Crystal record: Hf3Ti5Co4Au4 (Cm)

Hf3Ti5Co4Au4 was derived from Hf2CoAu (P21/m) by replacing 62.5% of the Hf by Ti in an ordered pattern.

Method
We optimised the atoms and lattice with plane-wave r2SCAN in VASP, keeping the symmetry. We then ran BEEF-vdW (VASP) on the result. For comparison we relaxed it with PBEsol (VASP).

Computing times, on virtual CPUs of a shared Intel Xeon server
Method | k-points | One run
r2SCAN (VASP) | 5×5×5 | not given
r2SCAN (GPAW) | 5×5×5 | 13 min on 8 CPUs
PBEsol (VASP) | 5×5×5 | not given
BEEF-vdW (VASP) | 5×5×5 | not given
One run is the wall time to compute the 16-atom cell from scratch, at fixed geometry with those k-points, plus any analysis of its bands, orbitals and charges, which differs between methods.

The properties listed below are for a state with no moment on Co. BEEF-vdW is a GGA with nonlocal correlation for dispersion forces, fitted with surface chemistry in mind. The density of states is a broadened average over interpolated bands, and can be 20% or more from the value at the Fermi level itself.

Structure
data_Hf3Ti5Co4Au4
_symmetry_space_group_name_H-M 'Cm'
_symmetry_Int_Tables_number 8
_cell_length_a 10.85
_cell_length_b 8.456
_cell_length_c 6.326
_cell_angle_alpha 90
_cell_angle_beta 117.05
_cell_angle_gamma 90
loop_
_atom_site_label
_atom_site_fract_x
_atom_site_fract_y
_atom_site_fract_z
Co1 0.0428 0.2533 0.1995
Co2 0.2064 0 0.8247
Co3 0.7062 0 0.8072
Ti1 0.2423 0.2589 0.5838
Hf1 0.0023 0 0.4138
Ti2 0.5064 0 0.4104
Ti3 0.2976 0.2467 0.0858
Hf2 0.9575 0 0.9107
Hf3 0.4481 0 0.9011
Au1 0.0301 0.2532 0.7141
Au2 0.7187 0 0.2717
Au3 0.2287 0 0.2942

Stability
Its r2SCAN energy of mixing from Hf2CoAu and Ti2CoAu in the P21/m structure is +23 meV/atom.

Properties
Formation energy (eV/atom): r2SCAN gives −0.352, PBEsol gives −0.407
Volume per atom (Å³): r2SCAN gives 16.15, PBEsol gives 15.75
Density of states within 0.4 eV of E_F (states/eV per atom): r2SCAN gives 0.71, PBEsol gives 0.82, BEEF-vdW gives 0.83

It has no band gap in r2SCAN, and the states at the Fermi level are mainly Ti d and Co d. The machine-learned potential SevenNet-0 has no result, as it relaxes the crystal to another structure.